Relaxed structures: In3Al2As2Sb3

Biaxial strain was applied to In3Al2As2Sb3 in the (0001) plane. Positive strain is tensile. Indices refer to the conventional cell of the ordered crystal (R3m). The atoms and the rest of the lattice relaxed, so that the only stress is the imposed one.

In3Al2As2Sb3 (R3m), -2% biaxial strain in the (0001) plane, relaxed in PBE (VASP):
{"group": "Cm", "cell": {"a": 7.543, "b": 4.354, "c": 18.556, "beta": 97.79}, "sites": [["Al", "2a", 0.1004, 0.5, 0.8012], ["Al", "2a", 0.3979, 0, 0.1932], ["As", "2a", 0.0551, 0.5, 0.6662], ["As", "2a", 0.4461, 0.5, 0.8384], ["In", "2a", 0.2053, 0, 0.6168], ["In", "2a", 0.2996, 0.5, 0.3982], ["In", "2a", 0.4946, 0.5, 0.9838], ["Sb", "2a", 0.154, 0, 0.4615], ["Sb", "2a", 0.2478, 0.5, 0.2431], ["Sb", "2a", 0.3492, 0, 0.0475]]}

In3Al2As2Sb3 (R3m), -1% biaxial strain in the (0001) plane, relaxed in PBE (VASP):
{"group": "Cm", "cell": {"a": 7.62, "b": 4.399, "c": 18.458, "beta": 97.92}, "sites": [["Al", "2a", 0.102, 0.5, 0.8063], ["Al", "2a", 0.3996, 0, 0.1986], ["As", "2a", 0.054, 0, 0.1619], ["As", "2a", 0.445, 0, 0.3343], ["In", "2a", 0.005, 0, 0.0155], ["In", "2a", 0.2003, 0, 0.6011], ["In", "2a", 0.2945, 0.5, 0.3827], ["Sb", "2a", 0.1509, 0.5, 0.953], ["Sb", "2a", 0.2524, 0, 0.7573], ["Sb", "2a", 0.3463, 0.5, 0.5391]]}

In3Al2As2Sb3 (R3m), +1% biaxial strain in the (0001) plane, relaxed in PBE (VASP):
{"group": "Cm", "cell": {"a": 7.774, "b": 4.488, "c": 18.266, "beta": 98.16}, "sites": [["Al", "2a", 0.1019, 0.5, 0.8055], ["Al", "2a", 0.3994, 0, 0.1982], ["As", "2a", 0.0542, 0, 0.1626], ["As", "2a", 0.4449, 0, 0.3354], ["In", "2a", 0.0047, 0, 0.0142], ["In", "2a", 0.2001, 0, 0.5998], ["In", "2a", 0.2937, 0.5, 0.3818], ["Sb", "2a", 0.1513, 0.5, 0.954], ["Sb", "2a", 0.2528, 0, 0.7582], ["Sb", "2a", 0.3469, 0.5, 0.5403]]}

In3Al2As2Sb3 (R3m), +2% biaxial strain in the (0001) plane, relaxed in PBE (VASP):
{"group": "Cm", "cell": {"a": 7.851, "b": 4.532, "c": 18.175, "beta": 98.28}, "sites": [["Al", "2a", 0.1019, 0.5, 0.8051], ["Al", "2a", 0.3994, 0, 0.198], ["As", "2a", 0.0543, 0, 0.1628], ["As", "2a", 0.4451, 0, 0.3359], ["In", "2a", 0.0044, 0, 0.0136], ["In", "2a", 0.1998, 0, 0.5992], ["In", "2a", 0.2936, 0.5, 0.3814], ["Sb", "2a", 0.1515, 0.5, 0.9545], ["Sb", "2a", 0.2531, 0, 0.7586], ["Sb", "2a", 0.347, 0.5, 0.5408]]}

In3Al2As2Sb3 (R3m), +2% biaxial strain in the (0001) plane, other dimensions held, relaxed in PBE (VASP):
{"group": "Cm", "cell": {"a": 7.851, "b": 4.532, "c": 18.364, "beta": 98.2}, "sites": [["Al", "2a", 0.102, 0.5, 0.8055], ["Al", "2a", 0.3995, 0, 0.1984], ["As", "2a", 0.0541, 0, 0.1623], ["As", "2a", 0.445, 0, 0.3355], ["In", "2a", 0.0045, 0, 0.0138], ["In", "2a", 0.1999, 0, 0.5995], ["In", "2a", 0.2937, 0.5, 0.3818], ["Sb", "2a", 0.1514, 0.5, 0.9542], ["Sb", "2a", 0.253, 0, 0.7583], ["Sb", "2a", 0.3469, 0.5, 0.5406]]}
